Relaxed structures: Pb3Zr2TiO9

In Pb3Zr2TiO9, a fraction x of the Zr atoms was replaced by Hf. Every composition used one cell of 15 atoms with 2 of these sites, and the atoms and the lattice relaxed.

Pb3Zr2TiO9 (P3m1), relaxed in PBEsol (VASP):
{"group": "P3m1", "cell": {"a": 5.759, "c": 7.165}, "sites": [["O", "3d", 0.1776, 0.3552, 0.1615], ["O", "3d", 0.3185, 0.1593, 0.8201], ["O", "3d", 0.5006, 0.0011, 0.4786], ["Pb", "1a", 0, 0, 0.5563], ["Pb", "1b", "1/3", "2/3", 0.9015], ["Pb", "1c", "2/3", "1/3", 0.2218], ["Ti", "1b", "1/3", "2/3", 0.3529], ["Zr", "1a", 0, 0, 0.0241], ["Zr", "1c", "2/3", "1/3", 0.6782]]}
